Relaxed structures: SrHfO3

In SrHfO3, one O atom in 18 (6-fold site) was replaced by N, F or P. All runs used one cell of 30 atoms, in which the atoms and the lattice relaxed.

N substituting for O (6-fold site) in SrHfO3 (I4/mcm), 1 in 18, spin-polarized, relaxed in PBEsol (VASP):
{"group": "I422", "cell": {"a": 5.704, "c": 24.933}, "sites": [["Hf", "4e", 0, 0, 0.0835], ["Hf", "4e", 0, 0, 0.2496], ["Hf", "4e", 0, 0, 0.4151], ["N", "2b", 0, 0, 0.5], ["O", "2a", 0, 0, 0], ["O", "4e", 0, 0, 0.1665], ["O", "4e", 0, 0, 0.332], ["O", "8j", 0.1946, 0.3054, 0.75], ["O", "16k", 0.1944, 0.3051, 0.0842], ["Sr", "4c", 0, 0.5, 0], ["Sr", "8f", 0, 0.5, 0.1672]]}

F substituting for O (6-fold site) in SrHfO3 (I4/mcm), 1 in 18, relaxed in PBEsol (VASP):
{"group": "I422", "cell": {"a": 5.717, "c": 24.879}, "sites": [["F", "2b", 0, 0, 0.5], ["Hf", "4e", 0, 0, 0.0824], ["Hf", "4e", 0, 0, 0.2483], ["Hf", "4e", 0, 0, 0.4116], ["O", "2a", 0, 0, 0], ["O", "4e", 0, 0, 0.1655], ["O", "4e", 0, 0, 0.3324], ["O", "8j", 0.1968, 0.3033, 0.75], ["O", "16k", 0.1971, 0.2987, 0.4187], ["Sr", "4c", 0, 0.5, 0], ["Sr", "8f", 0, 0.5, 0.1677]]}

P substituting for O (6-fold site) in SrHfO3 (I4/mcm), 1 in 18, relaxed in PBEsol (VASP):
{"group": "I422", "cell": {"a": 5.704, "c": 25.819}, "sites": [["Hf", "4e", 0, 0, 0.0854], ["Hf", "4e", 0, 0, 0.2468], ["Hf", "4e", 0, 0, 0.4043], ["O", "2a", 0, 0, 0], ["O", "4e", 0, 0, 0.1674], ["O", "4e", 0, 0, 0.3271], ["O", "8j", 0.1951, 0.3049, 0.75], ["O", "16k", 0.1953, 0.3035, 0.09], ["P", "2b", 0, 0, 0.5], ["Sr", "4c", 0, 0.5, 0], ["Sr", "8f", 0, 0.5, 0.1695]]}
